Relaxed structures: Y2PtAg

In Y2PtAg, every Ag atom was replaced by Cu, Cd or Au. Each began in the structure of Y2PtAg, and the atoms and the lattice relaxed within its symmetry.

Y2PtAg (Fm-3m), relaxed in PBEsol (VASP):
{"group": "Fm-3m", "cell": {"a": 7.008}, "sites": [["Ag", "4b", 0, 0, 0.5], ["Pt", "4a", 0, 0, 0], ["Y", "8c", 0.25, 0.25, 0.25]]}

Y2PtAg (Fm-3m), relaxed in LDA (GPAW):
{"group": "Fm-3m", "cell": {"a": 6.938}, "sites": [["Ag", "4b", 0, 0, 0.5], ["Pt", "4a", 0, 0, 0], ["Y", "8c", 0.25, 0.25, 0.25]]}

Y2PtAg (Fm-3m), relaxed in LAK (VASP):
{"group": "Fm-3m", "cell": {"a": 7.195}, "sites": [["Ag", "4b", 0, 0, 0.5], ["Pt", "4a", 0, 0, 0], ["Y", "8c", 0.25, 0.25, 0.25]]}

Y2PtAg (Fm-3m), relaxed in mBEEF (VASP):
{"group": "Fm-3m", "cell": {"a": 7.084}, "sites": [["Ag", "4b", 0, 0, 0.5], ["Pt", "4a", 0, 0, 0], ["Y", "8c", 0.25, 0.25, 0.25]]}

Y2PtCu (Fm-3m), relaxed in r2SCAN (VASP):
{"group": "Fm-3m", "cell": {"a": 6.945}, "sites": [["Cu", "4b", 0, 0, 0.5], ["Pt", "4a", 0, 0, 0], ["Y", "8c", 0.25, 0.25, 0.25]]}

Y2PtCu (Fm-3m), relaxed in PBEsol (VASP):
{"group": "Fm-3m", "cell": {"a": 6.873}, "sites": [["Cu", "4b", 0, 0, 0.5], ["Pt", "4a", 0, 0, 0], ["Y", "8c", 0.25, 0.25, 0.25]]}

Y2PtCu (Fm-3m), relaxed in LDA (GPAW):
{"group": "Fm-3m", "cell": {"a": 6.799}, "sites": [["Cu", "4b", 0, 0, 0.5], ["Pt", "4a", 0, 0, 0], ["Y", "8c", 0.25, 0.25, 0.25]]}

Y2PtCu (Fm-3m), relaxed in mBEEF (VASP):
{"group": "Fm-3m", "cell": {"a": 6.945}, "sites": [["Cu", "4b", 0, 0, 0.5], ["Pt", "4a", 0, 0, 0], ["Y", "8c", 0.25, 0.25, 0.25]]}

Y2PtCd (Fm-3m), unstable to distortion according to a learned potential, relaxed in PBEsol (VASP):
{"group": "Fm-3m", "cell": {"a": 7.105}, "sites": [["Cd", "4b", 0, 0, 0.5], ["Pt", "4a", 0, 0, 0], ["Y", "8c", 0.25, 0.25, 0.25]]}

Y2PtCd (Fm-3m), unstable to distortion according to a learned potential, relaxed in LDA (GPAW):
{"group": "Fm-3m", "cell": {"a": 7.028}, "sites": [["Cd", "4b", 0, 0, 0.5], ["Pt", "4a", 0, 0, 0], ["Y", "8c", 0.25, 0.25, 0.25]]}

Y2PtCd (Fm-3m), unstable to distortion according to a learned potential, relaxed in mBEEF (VASP):
{"group": "Fm-3m", "cell": {"a": 7.182}, "sites": [["Cd", "4b", 0, 0, 0.5], ["Pt", "4a", 0, 0, 0], ["Y", "8c", 0.25, 0.25, 0.25]]}

Y2PtAu (Fm-3m), relaxed in PBEsol (VASP):
{"group": "Fm-3m", "cell": {"a": 6.994}, "sites": [["Au", "4b", 0, 0, 0.5], ["Pt", "4a", 0, 0, 0], ["Y", "8c", 0.25, 0.25, 0.25]]}

Y2PtAu (Fm-3m), relaxed in LDA (GPAW):
{"group": "Fm-3m", "cell": {"a": 6.931}, "sites": [["Au", "4b", 0, 0, 0.5], ["Pt", "4a", 0, 0, 0], ["Y", "8c", 0.25, 0.25, 0.25]]}

Y2PtAu (Fm-3m), relaxed in LAK (VASP):
{"group": "Fm-3m", "cell": {"a": 7.163}, "sites": [["Au", "4b", 0, 0, 0.5], ["Pt", "4a", 0, 0, 0], ["Y", "8c", 0.25, 0.25, 0.25]]}

Y2PtAu (Fm-3m), relaxed in mBEEF (VASP):
{"group": "Fm-3m", "cell": {"a": 7.051}, "sites": [["Au", "4b", 0, 0, 0.5], ["Pt", "4a", 0, 0, 0], ["Y", "8c", 0.25, 0.25, 0.25]]}

Y2PtCu (Fm-3m), held on the lattice of Y2PtAg, relaxed in r2SCAN (VASP):
{"group": "Fm-3m", "cell": {"a": 7.084}, "sites": [["Cu", "4b", 0, 0, 0.5], ["Pt", "4a", 0, 0, 0], ["Y", "8c", 0.25, 0.25, 0.25]]}

Y2PtCu (Fm-3m), held on the lattice of Y2PtAg, relaxed in PBEsol (VASP):
{"group": "Fm-3m", "cell": {"a": 7.008}, "sites": [["Cu", "4b", 0, 0, 0.5], ["Pt", "4a", 0, 0, 0], ["Y", "8c", 0.25, 0.25, 0.25]]}

Y2PtCu (Fm-3m), held on the lattice of Y2PtAg, relaxed in LDA (GPAW):
{"group": "Fm-3m", "cell": {"a": 6.938}, "sites": [["Cu", "4b", 0, 0, 0.5], ["Pt", "4a", 0, 0, 0], ["Y", "8c", 0.25, 0.25, 0.25]]}

Y2PtCu (Fm-3m), held on the lattice of Y2PtAg, relaxed in mBEEF (VASP):
{"group": "Fm-3m", "cell": {"a": 7.084}, "sites": [["Cu", "4b", 0, 0, 0.5], ["Pt", "4a", 0, 0, 0], ["Y", "8c", 0.25, 0.25, 0.25]]}
